Relaxed structures: Sr2TiMnO6

Hydrostatic pressure was applied to Sr2TiMnO6. The atoms and the lattice relaxed at each pressure.

Sr2TiMnO6 (P4/mmm), at 4 GPa, spin-polarized, not the ground state, relaxed in PBEsol (VASP):
{"group": "P4/mmm", "cell": {"a": 3.825, "c": 7.592}, "sites": [["Mn", "1b", 0, 0, 0.5], ["O", "2e", 0, 0.5, 0.5], ["O", "2f", 0, 0.5, 0], ["O", "2g", 0, 0, 0.2559], ["Sr", "2h", 0.5, 0.5, 0.2561], ["Ti", "1a", 0, 0, 0]]}

Sr2TiMnO6 (P4/mmm), at 8 GPa, spin-polarized, not the ground state, relaxed in PBEsol (VASP):
{"group": "P4/mmm", "cell": {"a": 3.8, "c": 7.546}, "sites": [["Mn", "1b", 0, 0, 0.5], ["O", "2e", 0, 0.5, 0.5], ["O", "2f", 0, 0.5, 0], ["O", "2g", 0, 0, 0.2559], ["Sr", "2h", 0.5, 0.5, 0.2558], ["Ti", "1a", 0, 0, 0]]}

Sr2TiMnO6 (P4/mmm), at 12 GPa, spin-polarized, not the ground state, relaxed in PBEsol (VASP):
{"group": "P4/mmm", "cell": {"a": 3.778, "c": 7.503}, "sites": [["Mn", "1b", 0, 0, 0.5], ["O", "2e", 0, 0.5, 0.5], ["O", "2f", 0, 0.5, 0], ["O", "2g", 0, 0, 0.2558], ["Sr", "2h", 0.5, 0.5, 0.2556], ["Ti", "1a", 0, 0, 0]]}
